Relaxed structures: Pb2ZrTiO6

One point defect at a time was put into Pb2ZrTiO6: O vacancy (next to 2 Ti); O vacancy (next to 2 Zr). The perfect cell has 30 atoms. Its lattice was held, and the atoms relaxed.

A neutral O vacancy (next to 2 Zr) in Pb2ZrTiO6 (Pm), 30-atom cell, relaxed in PBEsol (VASP):
29
Lattice="4.0118 0 4.2643 0 7.9406 0 -8.0235 0 4.2643" pbc="T T T"
Pb 0.01 2.017 0.595
Pb 0.01 5.924 0.595
O -1.995 1.912 2.111
O -1.995 6.029 2.111
O 0.003 0 2.155
Ti -2 0 2.439
Zr -2.021 3.97 2.413
Zr 2.042 3.97 2.394
Ti 1.981 0 2.514
O -5.944 0 4.248
O -2.031 0 4.22
O 1.957 0 4.274
O -6.149 3.97 4.392
O -1.845 3.97 4.363
O 1.986 3.97 4.372
Pb -4.001 1.822 4.793
Pb -0.026 1.915 4.754
Pb -0.026 6.026 4.754
Pb -4.001 6.119 4.793
O -4.023 3.97 6.221
O -2.01 1.896 6.327
O -2.01 6.044 6.327
O -4.017 0 6.361
O -0.005 0 6.384
O -6.029 1.907 6.379
O 0.011 3.97 6.39
O -6.029 6.033 6.379
Zr -2.017 3.97 6.676
Ti -1.981 0 6.752
